Relaxed structures: Li5PS4Cl2

Biaxial strain was applied to Li5PS4Cl2 in the (001) plane. Positive strain is tensile. The atoms and the rest of the lattice relaxed, so that the only stress is the imposed one.

Li5PS4Cl2 (Amm2), relaxed in r2SCAN (VASP):
{"group": "Amm2", "cell": {"a": 7.163, "b": 10.373, "c": 5.943}, "sites": [["Cl", "4e", 0.5, 0.1771, 0.8548], ["Li", "2b", 0.5, 0, 0.6215], ["Li", "8f", 0.2461, 0.1931, 0.1086], ["P", "2a", 0, 0, 0.5649], ["S", "4c", 0.2326, 0, 0.3641], ["S", "4d", 0, 0.16, 0.7677]]}

Li5PS4Cl2 (Amm2), relaxed in PBE (CP2K):
{"group": "Amm2", "cell": {"a": 7.234, "b": 10.439, "c": 6.052}, "sites": [["Cl", "4e", 0.5, 0.1783, 0.1444], ["Li", "2b", 0.5, 0, 0.3765], ["Li", "8f", 0.246, 0.1927, 0.8913], ["P", "2a", 0, 0, 0.4362], ["S", "4c", 0.2335, 0, 0.6345], ["S", "4d", 0, 0.1611, 0.2351]]}

Li5PS4Cl2 (Amm2), -1% biaxial strain in the (001) plane, relaxed in r2SCAN (VASP):
{"group": "Amm2", "cell": {"a": 7.093, "b": 10.265, "c": 5.986}, "sites": [["Cl", "4e", 0.5, 0.1778, 0.1461], ["Li", "2b", 0.5, 0, 0.3781], ["Li", "8f", 0.247, 0.1935, 0.8916], ["P", "2a", 0, 0, 0.4349], ["S", "4c", 0.2341, 0, 0.635], ["S", "4d", 0, 0.1608, 0.2323]]}

Li5PS4Cl2 (Amm2), -1% biaxial strain in the (001) plane, relaxed in PBEsol (Quantum ESPRESSO):
{"group": "Amm2", "cell": {"a": 7.059, "b": 10.165, "c": 5.961}, "sites": [["Cl", "4e", 0.5, 0.1795, 0.1488], ["Li", "2b", 0.5, 0, 0.3789], ["Li", "8f", 0.2473, 0.1944, 0.892], ["P", "2a", 0, 0, 0.4337], ["S", "4c", 0.2359, 0, 0.6356], ["S", "4d", 0, 0.1628, 0.2285]]}

Li5PS4Cl2 (Amm2), -1% biaxial strain in the (001) plane, relaxed in PBE (CP2K):
{"group": "Amm2", "cell": {"a": 7.162, "b": 10.336, "c": 6.095}, "sites": [["Cl", "4e", 0.5, 0.179, 0.1452], ["Li", "2b", 0.5, 0, 0.3763], ["Li", "8f", 0.2466, 0.1932, 0.8912], ["P", "2a", 0, 0, 0.4364], ["S", "4c", 0.2351, 0, 0.6339], ["S", "4d", 0, 0.1618, 0.2354]]}

Li5PS4Cl2 (Amm2), -0.5% biaxial strain in the (001) plane, relaxed in r2SCAN (VASP):
{"group": "Amm2", "cell": {"a": 7.128, "b": 10.317, "c": 5.965}, "sites": [["Cl", "4e", 0.5, 0.1773, 0.1451], ["Li", "2b", 0.5, 0, 0.3782], ["Li", "8f", 0.2459, 0.193, 0.8918], ["P", "2a", 0, 0, 0.4351], ["S", "4c", 0.2333, 0, 0.6355], ["S", "4d", 0, 0.1603, 0.2323]]}

Li5PS4Cl2 (Amm2), -0.5% biaxial strain in the (001) plane, relaxed in PBEsol (Quantum ESPRESSO):
{"group": "Amm2", "cell": {"a": 7.095, "b": 10.216, "c": 5.937}, "sites": [["Cl", "4e", 0.5, 0.1791, 0.1486], ["Li", "2b", 0.5, 0, 0.3795], ["Li", "8f", 0.2472, 0.1945, 0.8918], ["P", "2a", 0, 0, 0.4336], ["S", "4c", 0.235, 0, 0.636], ["S", "4d", 0, 0.1624, 0.2282]]}

Li5PS4Cl2 (Amm2), -0.5% biaxial strain in the (001) plane, relaxed in PBE (CP2K):
{"group": "Amm2", "cell": {"a": 7.198, "b": 10.388, "c": 6.073}, "sites": [["Cl", "4e", 0.5, 0.1785, 0.144], ["Li", "2b", 0.5, 0, 0.3757], ["Li", "8f", 0.2455, 0.1921, 0.8921], ["P", "2a", 0, 0, 0.4361], ["S", "4c", 0.2343, 0, 0.6339], ["S", "4d", 0, 0.1615, 0.2351]]}

Li5PS4Cl2 (Amm2), +0.5% biaxial strain in the (001) plane, relaxed in r2SCAN (VASP) (doubtful):
{"group": "Amm2", "cell": {"a": 7.2, "b": 10.421, "c": 5.92}, "sites": [["Cl", "4e", 0.5, 0.1764, 0.8551], ["Li", "2b", 0.5, 0, 0.6195], ["Li", "8f", 0.2459, 0.1927, 0.1088], ["P", "2a", 0, 0, 0.5653], ["S", "4c", 0.2316, 0, 0.3637], ["S", "4d", 0, 0.1597, 0.7682]]}

Li5PS4Cl2 (Amm2), +0.5% biaxial strain in the (001) plane, relaxed in PBEsol (Quantum ESPRESSO):
{"group": "Amm2", "cell": {"a": 7.166, "b": 10.319, "c": 5.893}, "sites": [["Cl", "4e", 0.5, 0.1783, 0.8521], ["Li", "2b", 0.5, 0, 0.6197], ["Li", "8f", 0.2466, 0.1944, 0.1082], ["P", "2a", 0, 0, 0.5665], ["S", "4c", 0.2333, 0, 0.3633], ["S", "4d", 0, 0.1617, 0.772]]}

Li5PS4Cl2 (Amm2), +0.5% biaxial strain in the (001) plane, relaxed in PBE (CP2K):
{"group": "Amm2", "cell": {"a": 7.271, "b": 10.492, "c": 6.031}, "sites": [["Cl", "4e", 0.5, 0.1778, 0.8561], ["Li", "2b", 0.5, 0, 0.6234], ["Li", "8f", 0.2456, 0.1922, 0.1084], ["P", "2a", 0, 0, 0.564], ["S", "4c", 0.2326, 0, 0.3653], ["S", "4d", 0, 0.1608, 0.7651]]}

Li5PS4Cl2 (Amm2), +1% biaxial strain in the (001) plane, relaxed in r2SCAN (VASP):
{"group": "Amm2", "cell": {"a": 7.236, "b": 10.473, "c": 5.9}, "sites": [["Cl", "4e", 0.5, 0.1762, 0.8551], ["Li", "2b", 0.5, 0, 0.6206], ["Li", "8f", 0.2462, 0.1928, 0.1087], ["P", "2a", 0, 0, 0.5651], ["S", "4c", 0.2309, 0, 0.3635], ["S", "4d", 0, 0.1593, 0.768]]}

Li5PS4Cl2 (Amm2), +1% biaxial strain in the (001) plane, relaxed in PBEsol (Quantum ESPRESSO):
{"group": "Amm2", "cell": {"a": 7.201, "b": 10.37, "c": 5.872}, "sites": [["Cl", "4e", 0.5, 0.1778, 0.8526], ["Li", "2b", 0.5, 0, 0.6194], ["Li", "8f", 0.2463, 0.1942, 0.1081], ["P", "2a", 0, 0, 0.5666], ["S", "4c", 0.2325, 0, 0.3629], ["S", "4d", 0, 0.1613, 0.7721]]}

Li5PS4Cl2 (Amm2), +1% biaxial strain in the (001) plane, relaxed in PBE (CP2K):
{"group": "Amm2", "cell": {"a": 7.307, "b": 10.544, "c": 6.01}, "sites": [["Cl", "4e", 0.5, 0.1774, 0.856], ["Li", "2b", 0.5, 0, 0.6227], ["Li", "8f", 0.2458, 0.1926, 0.1088], ["P", "2a", 0, 0, 0.5641], ["S", "4c", 0.2318, 0, 0.3648], ["S", "4d", 0, 0.1604, 0.7652]]}

Li5PS4Cl2 (Amm2), +1% biaxial strain in the (001) plane, other dimensions held, relaxed in r2SCAN (VASP):
{"group": "Amm2", "cell": {"a": 7.236, "b": 10.473, "c": 5.943}, "sites": [["Cl", "4e", 0.5, 0.1763, 0.856], ["Li", "2b", 0.5, 0, 0.6211], ["Li", "8f", 0.2461, 0.1928, 0.1086], ["P", "2a", 0, 0, 0.5648], ["S", "4c", 0.2308, 0, 0.3644], ["S", "4d", 0, 0.1592, 0.7664]]}

Li5PS4Cl2 (Amm2), +1% biaxial strain in the (001) plane, other dimensions held, relaxed in PBEsol (Quantum ESPRESSO):
{"group": "Amm2", "cell": {"a": 7.201, "b": 10.37, "c": 5.915}, "sites": [["Cl", "4e", 0.5, 0.1782, 0.8529], ["Li", "2b", 0.5, 0, 0.6204], ["Li", "8f", 0.2464, 0.1941, 0.1081], ["P", "2a", 0, 0, 0.5662], ["S", "4c", 0.2326, 0, 0.364], ["S", "4d", 0, 0.1613, 0.7705]]}

Li5PS4Cl2 (Amm2), +1% biaxial strain in the (001) plane, other dimensions held, relaxed in PBE (CP2K):
{"group": "Amm2", "cell": {"a": 7.307, "b": 10.544, "c": 6.051}, "sites": [["Cl", "4e", 0.5, 0.1775, 0.8569], ["Li", "2b", 0.5, 0, 0.6227], ["Li", "8f", 0.2457, 0.1921, 0.1085], ["P", "2a", 0, 0, 0.564], ["S", "4c", 0.2317, 0, 0.3659], ["S", "4d", 0, 0.1604, 0.7638]]}
